Relaxed structures: GePb5

In GePb5 at 1 GPa, every Ge atom was replaced by C or Sn. Each began in the structure of GePb5, and the atoms and the lattice relaxed at 1 GPa within its symmetry.

SnPb5 (I-4m2), at 1 GPa, relaxed in PBEsol (VASP):
{"group": "I-4m2", "cell": {"a": 4.788, "c": 20.386}, "sites": [["Pb", "2c", 0, 0.5, 0.25], ["Pb", "4e", 0, 0, 0.1653], ["Pb", "4f", 0, 0.5, 0.5804], ["Sn", "2b", 0, 0, 0.5]]}
